Orthorhombic CdHgAs2P2 from first principles

CdHgAs2P2 was built from CdAs2 (I4122) by replacing 50% of the Cd by Hg in an ordered pattern, then making a 2 + 2 superlattice of As and P (100) planes ({001} on the underlying tetragonal axes).

We optimised the atoms and lattice with plane-wave r2SCAN in VASP, keeping the symmetry. We then ran the hybrid HSE06 (VASP) on the result. For comparison we relaxed it with PBEsol (VASP) and the machine-learned potential PET-OMAD-S.

Computing times, on virtual CPUs of a shared Intel Xeon server
Method | k-points | One run
r2SCAN (VASP) | 8×5×5 | not given
r2SCAN (GPAW) | 8×5×5 | 5 min on 8 CPUs
PBEsol (VASP) | 8×5×5 | not given
HSE06 (VASP) | 8×6×6 | not given
PET-OMAD-S | n/a | under 1 s on 1 CPU
One run is the wall time to compute the 12-atom cell from scratch, at fixed geometry with those k-points, plus any analysis of its bands, orbitals and charges, which differs between methods. HSE06 (VASP) takes its exact exchange from every second k-point along each axis.

Spin-orbit coupling is left out of the properties listed below, though the crystal holds Hg. The formation energy's elemental references include orthorhombic P. The density of states is a broadened average over interpolated bands, and can be 20% or more from the value at the Fermi level itself.

data_CdHgAs2P2
_symmetry_space_group_name_H-M 'C222'
_symmetry_Int_Tables_number 21
_cell_length_a 11.177
_cell_length_b 11.188
_cell_length_c 4.63
_cell_angle_alpha 90
_cell_angle_beta 90
_cell_angle_gamma 90
loop_
_atom_site_label
_atom_site_fract_x
_atom_site_fract_y
_atom_site_fract_z
P1 0.1605 0.0845 0.6192
As1 0.1593 0.5949 0.1273
Cd1 0 0 0
Cd2 0 0.5 0.5
Hg1 0.25 0.25 0.272

Property | Method and value
Band gap (eV) | r2SCAN gives 0.09, HSE06 gives 0.45, PBEsol gives 0.00
Formation energy (eV/atom) | r2SCAN gives −0.046, PBEsol gives 0.005, PET-OMAD-S gives 0.004
Volume per atom (Å³) | r2SCAN gives 24.12, PBEsol gives 23.38, PET-OMAD-S gives 23.42
Density of states within 0.4 eV of E_F (states/eV per atom) | PBEsol gives 0.08

At 0 K, PET-OMAD-S finds a vibration that is very soft or unstable.